Relaxed structures: ZrTiVN3

In ZrTiVN3, one N atom in 12 (next to 3 Ti and 3 V) was replaced by C or S. All runs used one cell of 24 atoms, in which the atoms and the lattice relaxed.

C substituting for N (next to 3 Ti and 3 V) in ZrTiVN3 (P3m1), 1 in 12, relaxed in r2SCAN (VASP):
{"group": "P3m1", "cell": {"a": 6.149, "c": 7.434}, "sites": [["C", "1a", 0, 0, 0.4987], ["N", "1b", "1/3", "2/3", 0.18], ["N", "1c", "2/3", "1/3", 0.813], ["N", "3d", 0.167, 0.334, 0.8147], ["N", "3d", 0.3377, 0.1689, 0.1807], ["N", "3d", 0.5009, 0.0018, 0.5053], ["Ti", "1c", "2/3", "1/3", 0.3538], ["Ti", "3d", 0.1654, 0.3307, 0.3465], ["V", "1b", "1/3", "2/3", 0.6483], ["V", "3d", 0.3081, 0.154, 0.6616], ["Zr", "1a", 0, 0, 0.999], ["Zr", "3d", 0, 0.5, 0.9936]]}

S substituting for N (next to 3 Ti and 3 V) in ZrTiVN3 (P3m1), 1 in 12, relaxed in r2SCAN (VASP):
{"group": "P3m1", "cell": {"a": 6.216, "c": 7.597}, "sites": [["N", "1b", "1/3", "2/3", 0.1754], ["N", "1c", "2/3", "1/3", 0.8396], ["N", "3d", 0.1685, 0.3369, 0.8137], ["N", "3d", 0.3312, 0.1656, 0.1795], ["N", "3d", 0.501, 0.002, 0.4997], ["S", "1a", 0, 0, 0.5238], ["Ti", "1c", "2/3", "1/3", 0.3404], ["Ti", "3d", 0.1786, 0.3573, 0.3293], ["V", "1b", "1/3", "2/3", 0.6829], ["V", "3d", 0.3958, 0.1979, 0.6604], ["Zr", "1a", 0, 0, 0.9843], ["Zr", "3d", 0.0065, 0.5033, 0.0019]]}

S substituting for N (next to 3 Ti and 3 V) in ZrTiVN3 (P3m1), 1 in 12, relaxed in PBEsol (Quantum ESPRESSO):
{"group": "P3m1", "cell": {"a": 6.159, "c": 7.518}, "sites": [["N", "1b", "1/3", "2/3", 0.1752], ["N", "1c", "2/3", "1/3", 0.837], ["N", "3d", 0.1681, 0.3363, 0.8102], ["N", "3d", 0.331, 0.1655, 0.1809], ["N", "3d", 0.5011, 0.0023, 0.5015], ["S", "1a", 0, 0, 0.5256], ["Ti", "1c", "2/3", "1/3", 0.34], ["Ti", "3d", 0.1784, 0.3568, 0.3303], ["V", "1b", "1/3", "2/3", 0.6788], ["V", "3d", 0.3917, 0.1958, 0.6618], ["Zr", "1a", 0, 0, 0.9869], ["Zr", "3d", 0.0052, 0.5026, 0.0008]]}
